Crystal record: TaVWSi6 (I4mm)

The starting structure is that of WSi2 (I4/mmm), with 1/3 of the W replaced by Ta and 1/3 of the W replaced by V in one ordered arrangement.

We optimised the atoms and lattice with plane-wave PBEsol in VASP, keeping the symmetry. For comparison we relaxed it with the machine-learned potential MACE-MPA-0.

Computing times, on virtual CPUs of a shared server
Method | k-points | One run
PBEsol (VASP) | 10×10×10 | 3.7 min on 1 CPU
MACE-MPA-0 | n/a | under 1 s on 1 CPU
One run is the wall time to compute the 9-atom cell from scratch, at fixed geometry with those k-points, plus any analysis of its bands, orbitals and charges, which differs between methods.

The density of states is a broadened average over interpolated bands, and can be 20% or more from the value at the Fermi level itself.

The crystal is tetragonal (I4mm). Its primitive cell in extended XYZ format, in Å:
9
Lattice="0 -3.1913 0 -3.1913 0 0 1.5956 -1.5956 -11.8778" pbc="T T T"
Si 0 -3.191 -2.739
Si 0 -3.191 -5.223
Si -1.596 -1.596 -6.535
Si -1.596 -1.596 -9.184
Si 0 -3.191 -10.508
Si -1.596 -1.596 -1.442
V -1.596 -1.596 -3.992
Ta 0 -3.191 -0.013
W 0 -3.191 -7.875

Formation energy (eV/atom): PBEsol gives −0.493, MACE-MPA-0 gives −0.402
Volume per atom (Å³): PBEsol gives 13.44, MACE-MPA-0 gives 13.59
Bulk modulus (GPa): MACE-MPA-0 gives 226
Density of states at E_F (states/eV per atom): PBEsol gives 0.27

It has no band gap in PBEsol.

At 0 K, MACE-MPA-0 finds no imaginary vibration in a supercell of 36 atoms.